Relaxed structures: Ag2NiSn

Films of Ag2NiSn with (100) faces were cut to different thicknesses. Each has the bulk's composition, and bare surfaces. Indices refer to the conventional cell of the ordered crystal (Pmn21). The in-plane lattice was held at the bulk's, and all atoms relaxed.

The (100) surface of Ag2NiSn (Pmn21), 4.6 Å film, relaxed in PBEsol (VASP):
8
Lattice="4.826 0 0 0 5.8622 0 0 0 15.2783" pbc="T T F"
Ag 0.92 1.463 6.436
Sn 3.337 3.017 6.42
Ag 3.345 5.793 6.369
Ni 0.981 4.383 6.841
Ni 3.845 1.452 8.437
Ag 3.906 4.394 8.842
Sn 1.489 0.085 8.858
Ag 1.481 2.862 8.909
